TaWZr2C4 (Pmm2)

TaWZr2C4 was derived from TaWMo2C4 (Pmm2; itself made from WMoC2 by substitution) by replacing Mo by Zr.

We optimised the atoms and lattice with plane-wave r2SCAN in our DFT code, keeping the symmetry. We then ran the hybrid HSE06 (our DFT code) and the hybrid HSE12s+SOC (our DFT code) on the result. For comparison we relaxed it with PBEsol (our DFT code).

Computing times, on virtual CPUs of a shared AMD EPYC server
Method | k-points | One run
r2SCAN (our DFT code) | 13×7×7 | 93 s on 1 CPU
PBEsol (our DFT code) | 13×7×7 | 59 s on 1 CPU
LAK (VASP) | 13×7×7 | not given
r2SCAN-L (VASP) | 13×7×7 | not given
HSE06 (our DFT code) | 11×6×6 | 1.7 min on 4 CPUs
HSE12s+SOC (our DFT code) | 11×6×6 | 4.6 min on 16 CPUs
One run is the wall time to compute the 8-atom cell from scratch, at fixed geometry with those k-points, plus any analysis of its bands, orbitals and charges, which differs between methods.

The formation energy's elemental references include diamond-cubic C. HSE06 tends to make a metal's bands too wide and its moments too large, so a GGA is often nearer to measurement. HSE12s+SOC tends to make a metal's bands too wide and its moments too large, so a GGA is often nearer to measurement. HSE12s is a refit of the screened hybrid HSE06, with more exact exchange of half the range. The density of states is a broadened average over interpolated bands, and can be 20% or more from the value at the Fermi level itself.

The crystal is orthorhombic, Pmm2 (No. 25), with a = 3.107 Å, b = 5.745 Å, c = 5.453 Å. Its sites are C 2g (0, 0.253, 0.025), 2h (1/2, 0.238, 0.475); Zr 1c (1/2, 0, 0.845), 1d (1/2, 1/2, 0.833); Ta 1b (0, 1/2, 0.326); W 1a (0, 0, 0.329).

At 0 K, PBEsol finds an imaginary vibration in a supercell of 128 atoms, which may only come from too few k-points.

Property | Method and value
Formation energy (eV/atom) | r2SCAN gives −0.189, PBEsol gives −0.147
Volume per atom (Å³) | r2SCAN gives 12.17, PBEsol gives 11.91
Bulk modulus (GPa) | PBEsol gives 257
Density of states at E_F (states/eV per atom) | r2SCAN gives 0.61, HSE06 gives 0.46, PBEsol gives 0.70, HSE12s+SOC gives 0.48
Shear modulus (GPa) | PBEsol gives 76
Debye temperature from elasticity (K) | PBEsol gives 398

It has no band gap in r2SCAN. It has none in HSE06 or HSE12s+SOC either.